Relaxed structures: Sr2CuNi3P4

In Sr2CuNi3P4, every Ni atom was replaced by Mn or Pd. Each began in the structure of Sr2CuNi3P4, and the atoms and the lattice relaxed within its symmetry.

Sr2CuNi3P4 (P-4m2), relaxed in PBEsol (Quantum ESPRESSO):
{"group": "P-4m2", "cell": {"a": 4.039, "c": 9.339}, "sites": [["Cu", "1b", 0.5, 0.5, 0], ["Ni", "1a", 0, 0, 0], ["Ni", "2g", 0, 0.5, 0.6132], ["P", "1c", 0.5, 0.5, 0.5], ["P", "1d", 0, 0, 0.5], ["P", "2g", 0, 0.5, 0.8663], ["Sr", "2g", 0, 0.5, 0.2529]]}

Sr2CuMn3P4 (P-4m2), spin-polarized, unstable to distortion according to a learned potential, relaxed in PBEsol (Quantum ESPRESSO):
{"group": "P-4m2", "cell": {"a": 4.15, "c": 9.451}, "sites": [["Cu", "1b", 0.5, 0.5, 0], ["Mn", "1a", 0, 0, 0], ["Mn", "2g", 0, 0.5, 0.6065], ["P", "1c", 0.5, 0.5, 0.5], ["P", "1d", 0, 0, 0.5], ["P", "2g", 0, 0.5, 0.8577], ["Sr", "2g", 0, 0.5, 0.2555]]}

Sr2CuPd3P4 (P-4m2), relaxed in PBEsol (Quantum ESPRESSO):
{"group": "P-4m2", "cell": {"a": 4.222, "c": 9.736}, "sites": [["Cu", "1b", 0.5, 0.5, 0], ["P", "1c", 0.5, 0.5, 0.5], ["P", "1d", 0, 0, 0.5], ["P", "2g", 0, 0.5, 0.8693], ["Pd", "1a", 0, 0, 0], ["Pd", "2g", 0, 0.5, 0.6201], ["Sr", "2g", 0, 0.5, 0.2507]]}

Sr2CuPd3P4 (P-4m2), held on the lattice of Sr2CuNi3P4, relaxed in r2SCAN (VASP):
{"group": "P-4m2", "cell": {"a": 4.084, "c": 9.429}, "sites": [["Cu", "1b", 0.5, 0.5, 0], ["P", "1c", 0.5, 0.5, 0.5], ["P", "1d", 0, 0, 0.5], ["P", "2g", 0, 0.5, 0.8691], ["Pd", "1a", 0, 0, 0], ["Pd", "2g", 0, 0.5, 0.6222], ["Sr", "2g", 0, 0.5, 0.2502]]}

Sr2CuPd3P4 (P-4m2), held on the lattice of Sr2CuNi3P4, relaxed in PBEsol (Quantum ESPRESSO):
{"group": "P-4m2", "cell": {"a": 4.039, "c": 9.339}, "sites": [["Cu", "1b", 0.5, 0.5, 0], ["P", "1c", 0.5, 0.5, 0.5], ["P", "1d", 0, 0, 0.5], ["P", "2g", 0, 0.5, 0.8695], ["Pd", "1a", 0, 0, 0], ["Pd", "2g", 0, 0.5, 0.6241], ["Sr", "2g", 0, 0.5, 0.2505]]}
